Tetragonal Lu3ScNi2Ga2 from first principles

Lu3ScNi2Ga2 was derived from Sc2CoGa (P4/mmm) by replacing Co by Ni, then replacing 75% of the Sc by Lu in an ordered pattern.

Method
We optimised the atoms and lattice with plane-wave r2SCAN in VASP, keeping the symmetry. We then ran BEEF-vdW (VASP) on the result. For comparison we relaxed it with PBEsol (VASP) and the machine-learned potential SevenNet-0.

Computing times, on virtual CPUs of a shared Intel Xeon server
Method | k-points | One run
r2SCAN (VASP) | 8×8×8 | 3 min on 12 CPUs
PBEsol (VASP) | 8×8×8 | 2 min on 4 CPUs
BEEF-vdW (VASP) | 8×8×8 | 5.6 min on 2 CPUs
SevenNet-0 | n/a | under 1 s on 1 CPU
One run is the wall time to compute the 8-atom cell from scratch, at fixed geometry with those k-points, plus any analysis of its bands, orbitals and charges, which differs between methods.

The properties listed below are for a state with no moment on Ni. BEEF-vdW is a GGA with nonlocal correlation for dispersion forces, fitted with surface chemistry in mind. The density of states is a broadened average over interpolated bands, and can be 20% or more from the value at the Fermi level itself.

Structure
The crystal is tetragonal, I4mm (No. 107), with a = 4.692 Å, c = 13.679 Å. Its sites are Lu 2a (0, 0, 0.1137), 2a (0, 0, 0.6179), 2a (0, 0, 0.3852); Sc 2a (0, 0, 0.8849); Ni 4b (0, 1/2, 0.4941); Ga 4b (0, 1/2, 0.2550).

Properties
Method | Formation energy (eV/atom) | Volume per atom (Å³) | Bulk modulus (GPa) | Density of states within 0.4 eV of E_F (states/eV per atom)
r2SCAN | −0.549 | 18.83 | n/a | 0.52
PBEsol | −0.534 | 18.34 | n/a | 0.57
SevenNet-0 | −0.543 | 19.01 | 71 | n/a
BEEF-vdW | n/a | n/a | n/a | 0.58

It has no band gap in r2SCAN.

Stability
At 0 K, SevenNet-0 finds it unstable, with imaginary vibration in a supercell of 64 atoms (down to 43i cm⁻¹). Its r2SCAN energy of mixing from Sc2NiGa and Lu2NiGa in the P4/mmm structure is +5 meV/atom.